Relaxed structures: AlB5P5As

One point defect at a time was put into AlB5P5As: B vacancy (site 5 of 5); B-on-P antisite (site 5 of 5). The perfect cell has 24 atoms. Its lattice was held, and the atoms relaxed.

A neutral B vacancy (site 5 of 5) in AlB5P5As (Pm), 24-atom cell, relaxed in r2SCAN (VASP):
23
Lattice="0 6.6439 0 -5.8373 -3.3219 -0.0122 0.0173 3.3219 8.2617" pbc="T T T"
B -0.082 3.322 0.006
B -0.116 0 0.072
B -2.977 1.68 0.168
B -2.977 4.964 0.168
P -4.976 -1.682 0.637
P -4.976 1.682 0.637
P -1.945 3.322 0.802
P -2.142 0 0.855
B -4.884 -1.639 2.594
B -4.884 1.639 2.594
B -1.868 3.322 2.776
P -3.801 0 2.928
P -3.875 3.322 3.131
P -0.846 1.735 3.523
P -0.846 4.909 3.523
Al -3.896 0 5.235
Al -3.925 3.322 5.382
B -0.847 4.952 5.536
B -0.847 8.336 5.536
P -0.079 3.322 6.341
P -0.112 6.644 6.29
As -2.707 1.641 6.37
As -2.707 5.003 6.37

A neutral B vacancy (site 5 of 5) in AlB5P5As (Pm), 24-atom cell, relaxed in PBEsol (VASP):
23
Lattice="0 6.5742 0 -5.8249 -3.2871 -0.0123 0.0174 3.2871 8.2576" pbc="T T T"
B -0.08 3.287 0.01
B -0.122 0 0.072
B -2.967 1.662 0.183
B -2.967 4.913 0.183
P -4.962 -1.662 0.638
P -4.962 1.662 0.638
P -1.935 3.287 0.812
P -2.109 0 0.87
B -4.879 -1.617 2.596
B -4.879 1.617 2.596
B -1.863 3.287 2.782
P -3.761 0 2.901
P -3.867 3.287 3.104
P -0.855 1.692 3.517
P -0.855 4.882 3.517
Al -3.928 0 5.191
Al -3.925 3.287 5.357
B -0.844 4.904 5.526
B -0.844 8.245 5.526
P -0.116 6.574 6.298
As -2.694 1.608 6.385
P -0.091 3.287 6.351
As -2.694 4.966 6.385

A neutral B-on-P antisite (site 5 of 5) in AlB5P5As (Pm), 24-atom cell, relaxed in r2SCAN (VASP):
24
Lattice="0 6.6439 0 -5.8373 -3.3219 -0.0122 0.0173 3.3219 8.2617" pbc="T T T"
B -5.807 -3.223 0.018
B -5.807 -0.099 0.018
B -2.892 1.661 0.195
B -2.635 4.983 0.169
P -4.907 1.661 0.62
B -5.261 -1.661 0.711
P -1.877 0.015 0.808
P -1.877 3.307 0.808
B -4.921 -1.661 2.437
B -4.897 1.661 2.59
B -1.906 3.317 2.766
B -1.906 6.648 2.766
P -3.916 -0.021 3.1
P -3.916 3.343 3.1
P -0.957 1.661 3.452
P -0.96 4.983 3.454
Al -3.965 -0.009 5.36
Al -3.965 3.33 5.36
B -0.901 4.983 5.5
B -0.884 8.305 5.501
P -0.143 3.332 6.311
P -0.143 6.634 6.311
As -2.73 1.661 6.443
As -2.717 4.983 6.409

A neutral B-on-P antisite (site 5 of 5) in AlB5P5As (Pm), 24-atom cell, relaxed in PBEsol (VASP) (doubtful: this method may have relaxed the cell to another structure than the given one):
24
Lattice="0 6.5742 0 -5.8249 -3.2871 -0.0123 0.0174 3.2871 8.2576" pbc="T T T"
B -5.788 -3.182 0.045
B -5.788 -0.106 0.045
B -2.877 1.644 0.22
B -2.984 4.931 0.274
B -4.945 -1.644 0.625
P -4.9 1.644 0.604
P -1.877 -0.008 0.796
P -1.877 3.295 0.796
B -4.879 -1.644 2.424
B -4.886 1.644 2.578
B -1.89 3.278 2.759
B -1.89 6.583 2.759
P -3.893 -0.021 3.067
P -3.893 3.308 3.067
P -0.929 1.644 3.432
P -0.951 4.931 3.447
Al -3.982 0.018 5.322
Al -3.982 3.269 5.322
B -0.89 4.931 5.49
B -0.887 8.218 5.49
P -0.163 3.293 6.34
P -0.163 6.568 6.34
As -2.712 4.931 6.429
As -2.717 1.644 6.498
